Relaxed structures: ZrFeZn4

In ZrFeZn4, one Fe atom in 4 was replaced by Cr, Ni or Ru. All runs used one cell of 24 atoms, in which the atoms and the lattice relaxed.

ZrFeZn4 (F-43m), relaxed in optPBE-vdW (VASP):
{"group": "F-43m", "cell": {"a": 7.077}, "sites": [["Fe", "4d", 0.25, 0.25, 0.75], ["Zn", "16e", 0.1243, 0.1243, 0.3757], ["Zr", "4a", 0, 0, 0]]}

Cr substituting for Fe in ZrFeZn4 (F-43m), 1 in 4, spin-polarized, relaxed in r2SCAN (VASP):
{"group": "P-43m", "cell": {"a": 7.098}, "sites": [["Cr", "1b", 0.5, 0.5, 0.5], ["Fe", "3d", 0, 0, 0.5], ["Zn", "4e", 0.126, 0.126, 0.126], ["Zn", "12i", 0.1258, 0.3749, 0.3749], ["Zr", "4e", 0.2466, 0.2466, 0.7534]]}

Cr substituting for Fe in ZrFeZn4 (F-43m), 1 in 4, spin-polarized, relaxed in PBEsol (VASP):
{"group": "P-43m", "cell": {"a": 6.975}, "sites": [["Cr", "1b", 0.5, 0.5, 0.5], ["Fe", "3d", 0, 0, 0.5], ["Zn", "4e", 0.1263, 0.1263, 0.1263], ["Zn", "12i", 0.1271, 0.3751, 0.3751], ["Zr", "4e", 0.2486, 0.2486, 0.7514]]}

Cr substituting for Fe in ZrFeZn4 (F-43m), 1 in 4, spin-polarized, relaxed in optPBE-vdW (VASP) (doubtful):
{"group": "P-43m", "cell": {"a": 7.118}, "sites": [["Cr", "1b", 0.5, 0.5, 0.5], ["Fe", "3d", 0, 0, 0.5], ["Zn", "4e", 0.1264, 0.1264, 0.1264], ["Zn", "12i", 0.1277, 0.3755, 0.3755], ["Zr", "4e", 0.2489, 0.2489, 0.7511]]}

Ni substituting for Fe in ZrFeZn4 (F-43m), 1 in 4, relaxed in r2SCAN (VASP):
{"group": "P-43m", "cell": {"a": 7.003}, "sites": [["Fe", "3d", 0, 0, 0.5], ["Ni", "1b", 0.5, 0.5, 0.5], ["Zn", "4e", 0.1257, 0.1257, 0.1257], ["Zn", "12i", 0.1245, 0.3741, 0.3741], ["Zr", "4e", 0.25, 0.25, 0.75]]}

Ni substituting for Fe in ZrFeZn4 (F-43m), 1 in 4, relaxed in PBEsol (VASP):
{"group": "P-43m", "cell": {"a": 6.966}, "sites": [["Fe", "3d", 0, 0, 0.5], ["Ni", "1b", 0.5, 0.5, 0.5], ["Zn", "4e", 0.1257, 0.1257, 0.1257], ["Zn", "12i", 0.1242, 0.3738, 0.3738], ["Zr", "4e", 0.2505, 0.2505, 0.7495]]}

Ni substituting for Fe in ZrFeZn4 (F-43m), 1 in 4, relaxed in optPBE-vdW (VASP):
{"group": "P-43m", "cell": {"a": 7.101}, "sites": [["Fe", "3d", 0, 0, 0.5], ["Ni", "1b", 0.5, 0.5, 0.5], ["Zn", "4e", 0.1257, 0.1257, 0.1257], ["Zn", "12i", 0.1243, 0.374, 0.374], ["Zr", "4e", 0.2505, 0.2505, 0.7495]]}

Ru substituting for Fe in ZrFeZn4 (F-43m), 1 in 4, relaxed in r2SCAN (VASP):
{"group": "P-43m", "cell": {"a": 6.992}, "sites": [["Fe", "3d", 0, 0, 0.5], ["Ru", "1b", 0.5, 0.5, 0.5], ["Zn", "4e", 0.1257, 0.1257, 0.1257], ["Zn", "12i", 0.125, 0.3739, 0.3739], ["Zr", "4e", 0.2491, 0.2491, 0.7509]]}

Ru substituting for Fe in ZrFeZn4 (F-43m), 1 in 4, relaxed in PBEsol (VASP):
{"group": "P-43m", "cell": {"a": 6.955}, "sites": [["Fe", "3d", 0, 0, 0.5], ["Ru", "1b", 0.5, 0.5, 0.5], ["Zn", "4e", 0.1257, 0.1257, 0.1257], ["Zn", "12i", 0.1249, 0.3739, 0.3739], ["Zr", "4e", 0.2493, 0.2493, 0.7507]]}

Ru substituting for Fe in ZrFeZn4 (F-43m), 1 in 4, relaxed in optPBE-vdW (VASP):
{"group": "P-43m", "cell": {"a": 7.086}, "sites": [["Fe", "3d", 0, 0, 0.5], ["Ru", "1b", 0.5, 0.5, 0.5], ["Zn", "4e", 0.1256, 0.1256, 0.1256], ["Zn", "12i", 0.1248, 0.3739, 0.3739], ["Zr", "4e", 0.2495, 0.2495, 0.7505]]}
